Crystal record: Ni9In2GaN3 (P-3m1)

This crystal was modelled from Ti3InN (Pm-3m) by replacing 33.3% of the In by Ga in an ordered pattern, then replacing Ti by Ni.

VASP relaxed the cell in r2SCAN, with PBE PAW potentials (N, Ni, Ga_d, In_d), a 520 eV cutoff, Gaussian smearing of 0.1 eV. That geometry also served for r2SCAN-L (VASP). A copy was also relaxed with PBEsol (VASP) and the machine-learned potential PET-OMat-S.

Computing times, on virtual CPUs of a shared Intel Xeon server
Method | k-points | One run
r2SCAN (VASP) | 6×6×4 | not given
PBEsol (VASP) | 6×6×4 | not given
LAK (VASP) | 6×6×4 | not given
r2SCAN-L (VASP) | 6×6×4 | not given
PET-OMat-S | n/a | under 1 s on 1 CPU
PBEsol+DMFT (w2dynamics) | 8×8×6 | 17 min on 8 CPUs
One run is the wall time to compute the 15-atom cell from scratch, at fixed geometry with those k-points, plus any analysis of its bands, orbitals and charges, which differs between methods. DMFT's k-points and times are for primitive cells, which can have fewer atoms, and one run covers its bands and all the iterations of its loop.

The properties listed below are for a state with no moment on Ni. Optical values are for the mean permittivity over polarisations, from direct transitions, broadened by 0.1 eV or more, and lack excitons, local fields and phonons. They have a k-mesh of their own (8×8×6), which can leave them a few per cent off. Free electrons have Gaussian fillings of 0.2 eV here, and an assumed damping of 0.1 eV. In tests on known metals, the reflectance of orange or red light was typically 5 points off, but up to 30 in coloured ones such as copper and gold. In tests on known crystals, the index and extinction at 193 nm were typically 0.1 off, and at times 0.6. r2SCAN-L is an orbital-free form of r2SCAN, which takes the density's Laplacian in place of the kinetic energy density. The density of states is a broadened average over interpolated bands, and can be 20% or more from the value at the Fermi level itself.

Property | Method and value
Formation energy (eV/atom) | r2SCAN gives −0.172, PBEsol gives −0.207, PET-OMat-S gives −0.117
Volume per atom (Å³) | r2SCAN gives 11.07, PBEsol gives 10.90, PET-OMat-S gives 11.28
Reflectance at 589 nm (%) | r2SCAN gives 35.2, PBEsol gives 39.7
Refractive index at 589 nm | r2SCAN gives 3.15, PBEsol gives 3.33
Extinction coefficient at 193 nm | r2SCAN gives 1.73, PBEsol gives 1.73
Bulk modulus (GPa) | PET-OMat-S gives 178
Density of states within 0.4 eV of E_F (states/eV per atom) | r2SCAN gives 0.41, PBEsol gives 0.47, r2SCAN-L gives 0.45

It has no band gap in r2SCAN, and the states at the Fermi level are mainly Ni d. Dynamical mean-field theory (PBEsol+DMFT in w2dynamics; U = 8.9 eV and J = 0.93 eV on Ni d; a static U of 6 eV on N p) describes the paramagnet at 600 K. Such results depend on U and J, and some true Mott insulators stay metals. The paramagnet is a Fermi liquid. It has a mass enhancement of 1.3 and no large unscreened d moment.

At 0 K, PET-OMat-S finds a vibration that is very soft or unstable.

{"space_group": "P-3m1 (No. 164)", "abc_angstrom": [5.399, 5.399, 6.575], "angles": [90, 90, 120], "sites": [["N", "2d", 0.3333, 0.6667, 0.1645], ["N", "1b", 0, 0, 0.5], ["Ni", "3e", 0, 0.5, 0], ["Ni", "6i", 0.163, 0.3259, 0.3246], ["Ga", "1a", 0, 0, 0], ["In", "2d", 0.6667, 0.3333, 0.3385]]}